Relaxed structures from a DFT study of interstitial H in SnO2 (P42/mnm)

They can include metastable forms, forms that only their symmetry keeps from distorting, and reference structures, such as a clean host or a free molecule. Many lattices were held, and may come from another functional.

A supercell with the defect (1 H, 48 O and 24 Sn atoms, charge +1), relaxed in r2SCAN:
73
Lattice="9.5296 0 0 0 9.5296 0 0 0 9.6208" pbc="T T T"
H 2.225 0.463 0
O 1.608 1.238 0
O 6.259 1.445 0
O 3.272 3.31 0
O 8.059 3.326 0
Sn 0 4.767 0
Sn 4.756 4.769 0
O 1.472 6.211 0
O 6.219 6.196 0
O 7.994 8.035 0
O 3.225 8.19 0
Sn 4.833 9.517 0
Sn 9.388 9.458 0
O 3.856 0.943 1.586
O 8.625 0.957 1.59
Sn 7.143 2.403 1.608
O 0.915 3.787 1.585
O 5.655 3.828 1.604
O 3.84 5.707 1.599
O 8.619 5.685 1.605
Sn 7.128 7.108 1.619
Sn 2.37 7.153 1.606
O 0.887 8.596 1.58
O 5.676 8.576 1.611
Sn 2.446 2.438 1.66
Sn 0.001 0.005 3.203
O 1.483 1.448 3.188
O 6.23 1.446 3.2
O 3.314 3.34 3.245
O 8.066 3.313 3.208
Sn 0.002 4.756 3.21
Sn 4.772 4.786 3.217
O 1.462 6.207 3.203
O 6.236 6.213 3.223
O 3.282 8.093 3.201
O 8.066 8.083 3.191
Sn 4.764 9.526 3.21
O 3.846 0.933 4.81
O 8.621 0.94 4.81
Sn 2.374 2.367 4.81
Sn 7.14 2.38 4.81
O 0.918 3.819 4.811
O 5.689 3.841 4.81
O 3.851 5.721 4.81
O 8.619 5.698 4.811
Sn 2.374 7.15 4.81
Sn 7.17 7.164 4.81
O 0.917 8.606 4.81
O 5.684 8.595 4.81
Sn 0.001 0.005 6.417
O 1.482 1.448 6.432
O 6.23 1.446 6.421
O 3.315 3.339 6.376
O 8.066 3.313 6.413
Sn 0.002 4.756 6.411
Sn 4.772 4.786 6.404
O 1.462 6.207 6.418
O 6.236 6.213 6.398
O 3.282 8.093 6.42
O 8.065 8.084 6.43
Sn 4.764 9.526 6.411
O 3.857 0.943 8.034
O 8.625 0.957 8.031
Sn 2.446 2.438 7.961
Sn 7.143 2.403 8.013
O 0.915 3.786 8.037
O 5.655 3.827 8.017
O 3.84 5.706 8.021
O 8.619 5.685 8.016
Sn 7.128 7.107 8.002
Sn 2.37 7.153 8.015
O 0.886 8.595 8.041
O 5.676 8.576 8.01

A supercell with the defect (1 H, 128 O and 64 Sn atoms, charge +1), relaxed in r2SCAN:
193
Lattice="-9.5296 -9.5296 0 9.5296 -9.5296 0 0 -9.5296 12.8278" pbc="T T T"
O 3.275 -15.764 0
O -1.462 -15.748 0
Sn -4.769 -14.285 0
Sn -0.001 -14.296 0
O 1.466 -12.859 0
O -3.297 -12.838 0
O -1.459 -10.986 0
O 3.306 -10.999 0
O 7.998 -11.027 0
O -6.302 -10.858 0
Sn 9.386 -9.603 0
Sn -4.692 -9.535 0
Sn 0.003 -9.528 0
Sn 4.758 -9.535 0
H -7.306 -9.066 0
O -7.924 -8.292 0
O -3.285 -8.066 0
O 1.459 -8.071 0
O 6.234 -8.087 0
O -1.464 -6.208 0
O 3.303 -6.209 0
Sn -4.77 -4.771 0
Sn 0 -4.76 0
O -3.323 -3.33 0
O 1.462 -3.295 0
O -0.909 -18.106 1.59
Sn -2.397 -16.665 1.603
O 0.917 -15.277 1.585
O -3.85 -15.211 1.601
O -0.909 -13.381 1.606
O 3.83 -13.391 1.608
O -5.681 -13.333 1.594
Sn -7.157 -11.902 1.606
Sn -2.369 -11.921 1.606
Sn 2.381 -11.917 1.604
Sn 7.114 -11.94 1.619
O -8.638 -10.454 1.582
O -3.841 -10.467 1.61
O 0.922 -10.463 1.601
O 5.678 -10.467 1.604
O -5.677 -8.589 1.589
O -0.921 -8.602 1.603
O 3.842 -8.601 1.6
Sn -2.371 -7.138 1.609
Sn 2.382 -7.143 1.6
O -3.863 -5.708 1.607
O 0.923 -5.682 1.602
O -0.928 -3.833 1.603
Sn 2.446 -16.625 1.669
Sn -0.001 -19.054 3.208
O -3.302 -17.607 3.202
O 1.48 -17.605 3.202
O -1.457 -15.754 3.202
Sn -4.769 -14.282 3.204
Sn 0.003 -14.308 3.212
Sn 4.776 -14.286 3.223
O 1.465 -12.86 3.203
O -8.074 -12.827 3.205
O -3.3 -12.84 3.202
O 6.223 -12.843 3.224
O -6.239 -10.963 3.2
O -1.455 -10.988 3.204
O 3.305 -10.993 3.205
O 8.062 -10.978 3.196
Sn -4.761 -9.528 3.213
Sn 0.003 -9.529 3.205
Sn 4.76 -9.53 3.205
O -3.307 -8.072 3.204
O 1.46 -8.071 3.2
O -1.462 -6.212 3.21
O 3.304 -6.208 3.197
Sn 0.001 -4.759 3.208
O 3.321 -15.734 3.258
O 0.923 -19.978 4.808
O -0.917 -18.125 4.807
O 3.842 -18.131 4.814
Sn -2.386 -16.676 4.81
Sn 2.379 -16.686 4.841
O -3.842 -15.217 4.802
O 0.923 -15.232 4.813
O 5.693 -15.219 4.82
O -5.687 -13.356 4.805
O -0.92 -13.371 4.808
O 3.845 -13.363 4.82
O 8.608 -13.36 4.809
Sn -7.149 -11.905 4.812
Sn -2.379 -11.913 4.808
Sn 2.38 -11.915 4.811
Sn 7.155 -11.901 4.818
O -3.842 -10.459 4.81
O 0.923 -10.46 4.806
O 5.689 -10.456 4.807
O -0.924 -8.603 4.806
O 3.842 -8.6 4.806
Sn -2.382 -7.148 4.814
Sn 2.385 -7.142 4.797
O 0.924 -5.688 4.807
O -1.456 -20.51 6.419
O 3.302 -20.51 6.415
Sn -0.001 -19.058 6.419
O -3.305 -17.606 6.411
O 1.458 -17.607 6.431
O -1.458 -15.751 6.412
O 8.072 -15.751 6.416
O -6.222 -15.747 6.4
O 3.307 -15.747 6.427
Sn -4.761 -14.29 6.406
Sn -0.002 -14.293 6.416
Sn 4.768 -14.29 6.422
O -8.072 -12.838 6.413
O -3.301 -12.835 6.411
O 1.457 -12.838 6.415
O 6.229 -12.835 6.416
O -1.456 -10.98 6.408
O 3.302 -10.981 6.413
Sn -4.764 -9.531 6.418
Sn 0 -9.528 6.409
Sn 4.766 -9.531 6.409
O -3.304 -8.076 6.416
O 1.458 -8.077 6.397
Sn -0.002 -4.764 6.411
O -0.92 -22.901 8.02
Sn -2.379 -21.443 8.02
Sn 2.38 -21.445 8.017
O -3.842 -19.989 8.018
O 0.923 -19.989 8.022
O -5.687 -18.131 8.014
O -0.924 -18.132 8.022
O 3.842 -18.13 8.022
Sn -7.151 -16.686 7.987
Sn -2.382 -16.678 8.014
Sn 2.385 -16.671 8.031
Sn 7.144 -16.676 8.018
O -8.606 -15.232 8.014
O -3.836 -15.219 8.008
O 0.924 -15.217 8.021
O 5.688 -15.217 8.026
O -5.684 -13.362 8.008
O -0.922 -13.36 8.019
O 3.843 -13.356 8.023
Sn -2.374 -11.901 8.01
Sn 2.381 -11.906 8.015
O -3.84 -10.456 8.021
O 0.922 -10.449 8.02
O -0.917 -8.596 8.021
Sn 0.003 -23.837 9.616
O -3.3 -22.37 9.625
O 1.465 -22.39 9.625
O -1.455 -20.517 9.624
O 3.305 -20.522 9.622
Sn -4.761 -19.058 9.614
Sn 0.003 -19.059 9.623
Sn 4.76 -19.059 9.622
O -8.05 -17.605 9.625
O -3.307 -17.602 9.623
O 1.46 -17.601 9.627
O 6.228 -17.607 9.626
O 8.072 -15.754 9.626
O -6.209 -15.734 9.57
O -1.462 -15.741 9.617
O 3.304 -15.738 9.631
Sn -4.754 -14.286 9.604
Sn 0.001 -14.289 9.62
Sn 4.761 -14.282 9.624
O -3.307 -12.843 9.604
O 1.456 -12.827 9.623
O -1.467 -10.978 9.632
O 3.29 -10.963 9.628
Sn -0.001 -9.524 9.62
O 0.917 -24.807 11.243
O -0.908 -22.91 11.222
O 3.83 -22.921 11.219
Sn -2.369 -21.451 11.222
Sn 2.381 -21.447 11.223
O -3.841 -19.997 11.217
O 0.922 -19.993 11.227
O 5.678 -19.996 11.224
O -5.676 -18.119 11.238
O -0.921 -18.131 11.225
O 3.842 -18.13 11.227
O 8.621 -18.106 11.238
Sn -2.371 -16.668 11.219
Sn 2.382 -16.673 11.228
Sn 7.133 -16.665 11.224
Sn -7.084 -16.625 11.158
O -3.863 -15.238 11.221
O 0.923 -15.212 11.226
O 5.68 -15.212 11.227
O -0.928 -13.363 11.225
O 3.848 -13.333 11.234
Sn -2.416 -11.94 11.209
Sn 2.372 -11.902 11.222
O 0.891 -10.454 11.246

A supercell with the defect (1 H, 48 O and 24 Sn atoms, charge +1), relaxed in HSE06:
73
Lattice="9.5124 0 0 0 9.5124 0 0 0 9.5805" pbc="T T T"
H 2.218 0.476 0.001
O 1.602 1.245 0
O 6.244 1.449 0
O 3.268 3.302 0
O 8.048 3.316 0
Sn 0 4.76 0
Sn 4.749 4.764 0
O 1.468 6.204 0
O 6.207 6.19 0
O 7.982 8.017 0
O 3.227 8.166 0
Sn 9.369 9.438 0
Sn 4.823 9.503 0
O 3.846 0.941 1.58
O 8.606 0.949 1.582
Sn 7.131 2.399 1.601
O 0.917 3.787 1.579
O 5.649 3.826 1.597
O 3.833 5.693 1.593
O 8.602 5.673 1.598
Sn 2.367 7.141 1.599
Sn 7.115 7.097 1.613
O 0.888 8.585 1.573
O 5.668 8.568 1.604
Sn 2.443 2.438 1.654
Sn 0.002 0.006 3.19
O 6.217 1.45 3.187
O 1.479 1.452 3.175
O 3.312 3.332 3.232
O 8.054 3.305 3.194
Sn 0.002 4.75 3.197
Sn 4.766 4.779 3.204
O 1.459 6.202 3.19
O 6.223 6.207 3.209
O 3.279 8.077 3.187
O 8.053 8.067 3.178
Sn 4.756 9.511 3.196
O 3.837 0.929 4.79
O 8.605 0.936 4.79
Sn 2.37 2.364 4.79
Sn 7.129 2.377 4.79
O 0.919 3.817 4.79
O 5.683 3.839 4.79
O 3.844 5.708 4.79
O 8.602 5.687 4.79
Sn 2.372 7.139 4.79
Sn 7.157 7.154 4.79
O 0.918 8.595 4.79
O 5.676 8.586 4.79
O 3.312 3.332 6.349
Sn 0.002 0.006 6.39
O 6.218 1.45 6.394
O 1.478 1.452 6.406
O 8.054 3.305 6.387
Sn 0.002 4.75 6.384
Sn 4.766 4.779 6.377
O 1.459 6.201 6.391
O 6.223 6.207 6.371
O 3.279 8.076 6.394
O 8.053 8.067 6.402
Sn 4.756 9.511 6.384
Sn 2.443 2.438 7.927
O 3.846 0.941 8
O 8.607 0.949 7.998
Sn 7.131 2.399 7.979
O 0.917 3.787 8.002
O 5.649 3.826 7.983
O 3.833 5.693 7.987
O 8.602 5.673 7.982
Sn 2.367 7.141 7.981
Sn 7.115 7.096 7.968
O 0.888 8.585 8.007
O 5.668 8.568 7.977

A supercell with the defect (1 H, 48 O and 24 Sn atoms, charge +1), relaxed in PBEsol:
73
Lattice="9.5435 0 0 0 9.5435 0 0 0 9.6478" pbc="T T T"
H 2.253 0.411 0
O 1.634 1.214 0
O 6.28 1.448 0
O 3.266 3.32 0
O 8.063 3.341 0
Sn 0.005 4.775 0
Sn 4.761 4.778 0
O 1.488 6.22 0
O 6.237 6.201 0
O 7.997 8.054 0
O 3.192 8.25 0
Sn 4.846 9.537 0
Sn 9.401 9.476 0
O 3.878 0.952 1.593
O 8.647 0.969 1.594
Sn 7.155 2.412 1.613
O 0.91 3.788 1.589
O 5.654 3.832 1.609
O 3.854 5.728 1.601
O 8.643 5.699 1.609
Sn 7.14 7.118 1.623
Sn 2.372 7.17 1.612
O 0.874 8.603 1.588
O 5.675 8.582 1.615
Sn 2.449 2.435 1.661
Sn 9.541 0.008 3.213
O 1.492 1.447 3.198
O 6.249 1.448 3.209
O 8.072 3.326 3.218
Sn 0.005 4.764 3.219
Sn 4.776 4.796 3.225
O 1.472 6.216 3.212
O 6.252 6.219 3.232
O 3.28 8.112 3.211
O 8.068 8.1 3.2
Sn 4.774 9.542 3.219
O 3.311 3.349 3.252
O 3.861 0.94 4.824
O 8.639 0.947 4.824
Sn 2.379 2.371 4.824
Sn 7.149 2.388 4.824
O 0.915 3.823 4.824
O 5.689 3.847 4.824
O 3.862 5.734 4.824
O 8.641 5.711 4.824
Sn 2.377 7.164 4.824
Sn 7.182 7.175 4.824
O 0.91 8.618 4.824
O 5.687 8.606 4.824
Sn 9.542 0.007 6.435
O 1.492 1.447 6.449
O 6.249 1.448 6.439
O 3.311 3.349 6.396
O 8.071 3.326 6.43
Sn 0.005 4.764 6.429
Sn 4.776 4.796 6.423
O 1.473 6.216 6.436
O 6.252 6.219 6.416
O 3.28 8.112 6.437
O 8.068 8.101 6.448
Sn 4.774 9.542 6.429
Sn 2.45 2.435 7.986
Sn 7.155 2.412 8.035
O 5.654 3.832 8.039
O 3.854 5.727 8.047
O 8.643 5.699 8.039
Sn 7.14 7.117 8.024
Sn 2.372 7.17 8.036
O 5.675 8.582 8.033
O 3.878 0.952 8.054
O 8.648 0.969 8.053
O 0.91 3.787 8.059
O 0.873 8.603 8.059
